Relaxed structures: Ru3IrO8

Biaxial strain was applied to Ru3IrO8 in the (001) plane. Positive strain is tensile. Indices refer to the conventional cell of the ordered crystal (C2/m). On the tetragonal axes of the simpler crystal in which Ru and Ir aren't told apart, (001) is of the type {100}. The atoms and the rest of the lattice relaxed, so that the only stress is the imposed one.

Ru3IrO8 (C2/m), relaxed in r2SCAN (VASP):
{"group": "C2/m", "cell": {"a": 8.974, "b": 6.266, "c": 4.485, "beta": 90.03}, "sites": [["Ir", "2c", 0, 0, 0.5], ["O", "4i", 0.153, 0.5, 0.1953], ["O", "4i", 0.1542, 0, 0.1905], ["O", "8j", 0.0971, 0.2516, 0.6947], ["Ru", "2d", 0, 0.5, 0.5], ["Ru", "4e", 0.25, 0.25, 0]]}

Ru3IrO8 (C2/m), relaxed in BLYP (SIESTA):
{"group": "C2/m", "cell": {"a": 9.163, "b": 6.362, "c": 4.579, "beta": 90.03}, "sites": [["Ir", "2c", 0, 0, 0.5], ["O", "4i", 0.1529, 0.5, 0.8056], ["O", "4i", 0.1538, 0, 0.8075], ["O", "8j", 0.0969, 0.2506, 0.306], ["Ru", "2d", 0, 0.5, 0.5], ["Ru", "4e", 0.25, 0.25, 0]]}

Ru3IrO8 (C2/m), -1.5% biaxial strain in the (001) plane, relaxed in r2SCAN (VASP):
{"group": "C2/m", "cell": {"a": 8.837, "b": 6.173, "c": 4.583, "beta": 90.0}, "sites": [["Ir", "2c", 0, 0, 0.5], ["O", "4i", 0.1496, 0.5, 0.191], ["O", "4i", 0.1505, 0, 0.1861], ["O", "8j", 0.1007, 0.2518, 0.6907], ["Ru", "2d", 0, 0.5, 0.5], ["Ru", "4e", 0.25, 0.25, 0]]}

Ru3IrO8 (C2/m), -1.5% biaxial strain in the (001) plane, relaxed in PBEsol (VASP):
{"group": "C2/m", "cell": {"a": 8.796, "b": 6.145, "c": 4.566, "beta": 90.02}, "sites": [["Ir", "2c", 0, 0, 0.5], ["O", "4i", 0.1499, 0.5, 0.8097], ["O", "4i", 0.1506, 0, 0.814], ["O", "8j", 0.1005, 0.252, 0.3099], ["Ru", "2d", 0, 0.5, 0.5], ["Ru", "4e", 0.25, 0.25, 0]]}

Ru3IrO8 (C2/m), -1.5% biaxial strain in the (001) plane, relaxed in BLYP (SIESTA):
{"group": "C2/m", "cell": {"a": 9.023, "b": 6.269, "c": 4.674, "beta": 90.05}, "sites": [["Ir", "2c", 0, 0, 0.5], ["O", "4i", 0.1499, 0.5, 0.8094], ["O", "4i", 0.1506, 0, 0.8113], ["O", "8j", 0.1, 0.2508, 0.3097], ["Ru", "2d", 0, 0.5, 0.5], ["Ru", "4e", 0.25, 0.25, 0]]}

Ru3IrO8 (C2/m), -0.75% biaxial strain in the (001) plane, relaxed in r2SCAN (VASP):
{"group": "C2/m", "cell": {"a": 8.904, "b": 6.22, "c": 4.535, "beta": 90.02}, "sites": [["Ir", "2c", 0, 0, 0.5], ["O", "4i", 0.1513, 0.5, 0.193], ["O", "4i", 0.1524, 0, 0.1882], ["O", "8j", 0.0989, 0.2517, 0.6926], ["Ru", "2d", 0, 0.5, 0.5], ["Ru", "4e", 0.25, 0.25, 0]]}

Ru3IrO8 (C2/m), -0.75% biaxial strain in the (001) plane, relaxed in PBEsol (VASP):
{"group": "C2/m", "cell": {"a": 8.862, "b": 6.191, "c": 4.517, "beta": 90.01}, "sites": [["Ir", "2c", 0, 0, 0.5], ["O", "4i", 0.1516, 0.5, 0.808], ["O", "4i", 0.1524, 0, 0.8122], ["O", "8j", 0.0987, 0.2519, 0.3082], ["Ru", "2d", 0, 0.5, 0.5], ["Ru", "4e", 0.25, 0.25, 0]]}

Ru3IrO8 (C2/m), -0.75% biaxial strain in the (001) plane, relaxed in BLYP (SIESTA):
{"group": "C2/m", "cell": {"a": 9.092, "b": 6.317, "c": 4.627, "beta": 90.04}, "sites": [["Ir", "2c", 0, 0, 0.5], ["O", "4i", 0.1514, 0.5, 0.8076], ["O", "4i", 0.1523, 0, 0.8095], ["O", "8j", 0.0984, 0.2507, 0.3079], ["Ru", "2d", 0, 0.5, 0.5], ["Ru", "4e", 0.25, 0.25, 0]]}

Ru3IrO8 (C2/m), +0.75% biaxial strain in the (001) plane, relaxed in r2SCAN (VASP):
{"group": "C2/m", "cell": {"a": 9.039, "b": 6.314, "c": 4.436, "beta": 90.04}, "sites": [["Ir", "2c", 0, 0, 0.5], ["O", "4i", 0.1544, 0.5, 0.1972], ["O", "4i", 0.1559, 0, 0.1925], ["O", "8j", 0.0956, 0.2514, 0.6965], ["Ru", "2d", 0, 0.5, 0.5], ["Ru", "4e", 0.25, 0.25, 0]]}

Ru3IrO8 (C2/m), +0.75% biaxial strain in the (001) plane, relaxed in PBEsol (VASP):
{"group": "C2/m", "cell": {"a": 8.996, "b": 6.285, "c": 4.414, "beta": 90.01}, "sites": [["Ir", "2c", 0, 0, 0.5], ["O", "4i", 0.1549, 0.5, 0.1961], ["O", "4i", 0.1559, 0, 0.1919], ["O", "8j", 0.0953, 0.2517, 0.6956], ["Ru", "2d", 0, 0.5, 0.5], ["Ru", "4e", 0.25, 0.25, 0]]}

Ru3IrO8 (C2/m), +0.75% biaxial strain in the (001) plane, relaxed in BLYP (SIESTA):
{"group": "C2/m", "cell": {"a": 9.229, "b": 6.412, "c": 4.532, "beta": 90.03}, "sites": [["Ir", "2c", 0, 0, 0.5], ["O", "4i", 0.1543, 0.5, 0.8038], ["O", "4i", 0.1552, 0, 0.8057], ["O", "8j", 0.0955, 0.2505, 0.3043], ["Ru", "2d", 0, 0.5, 0.5], ["Ru", "4e", 0.25, 0.25, 0]]}

Ru3IrO8 (C2/m), +1.5% biaxial strain in the (001) plane, relaxed in r2SCAN (VASP):
{"group": "C2/m", "cell": {"a": 9.106, "b": 6.361, "c": 4.386, "beta": 90.05}, "sites": [["Ir", "2c", 0, 0, 0.5], ["O", "4i", 0.1557, 0.5, 0.199], ["O", "4i", 0.1573, 0, 0.1945], ["O", "8j", 0.0943, 0.2513, 0.6982], ["Ru", "2d", 0, 0.5, 0.5], ["Ru", "4e", 0.25, 0.25, 0]]}

Ru3IrO8 (C2/m), +1.5% biaxial strain in the (001) plane, relaxed in PBEsol (VASP):
{"group": "C2/m", "cell": {"a": 9.063, "b": 6.332, "c": 4.363, "beta": 90.02}, "sites": [["Ir", "2c", 0, 0, 0.5], ["O", "4i", 0.1564, 0.5, 0.1983], ["O", "4i", 0.1575, 0, 0.1941], ["O", "8j", 0.0938, 0.2516, 0.6977], ["Ru", "2d", 0, 0.5, 0.5], ["Ru", "4e", 0.25, 0.25, 0]]}

Ru3IrO8 (C2/m), +1.5% biaxial strain in the (001) plane, relaxed in BLYP (SIESTA):
{"group": "C2/m", "cell": {"a": 9.298, "b": 6.46, "c": 4.484, "beta": 90.02}, "sites": [["Ir", "2c", 0, 0, 0.5], ["O", "4i", 0.1554, 0.5, 0.8021], ["O", "4i", 0.1565, 0, 0.804], ["O", "8j", 0.0943, 0.2504, 0.3026], ["Ru", "2d", 0, 0.5, 0.5], ["Ru", "4e", 0.25, 0.25, 0]]}

Ru3IrO8 (C2/m), +1.5% biaxial strain in the (001) plane, other dimensions held, relaxed in r2SCAN (VASP):
{"group": "C2/m", "cell": {"a": 9.106, "b": 6.361, "c": 4.485, "beta": 90.05}, "sites": [["Ir", "2c", 0, 0, 0.5], ["O", "4i", 0.1539, 0.5, 0.1962], ["O", "4i", 0.1555, 0, 0.1918], ["O", "8j", 0.096, 0.2513, 0.6955], ["Ru", "2d", 0, 0.5, 0.5], ["Ru", "4e", 0.25, 0.25, 0]]}

Ru3IrO8 (C2/m), +1.5% biaxial strain in the (001) plane, other dimensions held, relaxed in PBEsol (VASP):
{"group": "C2/m", "cell": {"a": 9.063, "b": 6.332, "c": 4.463, "beta": 90.02}, "sites": [["Ir", "2c", 0, 0, 0.5], ["O", "4i", 0.1545, 0.5, 0.8048], ["O", "4i", 0.1556, 0, 0.8087], ["O", "8j", 0.0956, 0.2516, 0.3052], ["Ru", "2d", 0, 0.5, 0.5], ["Ru", "4e", 0.25, 0.25, 0]]}

Ru3IrO8 (C2/m), +1.5% biaxial strain in the (001) plane, other dimensions held, relaxed in BLYP (SIESTA):
{"group": "C2/m", "cell": {"a": 9.298, "b": 6.46, "c": 4.578, "beta": 90.05}, "sites": [["Ir", "2c", 0, 0, 0.5], ["O", "4i", 0.1539, 0.5, 0.8047], ["O", "4i", 0.155, 0, 0.8065], ["O", "8j", 0.0957, 0.2504, 0.3051], ["Ru", "2d", 0, 0.5, 0.5], ["Ru", "4e", 0.25, 0.25, 0]]}
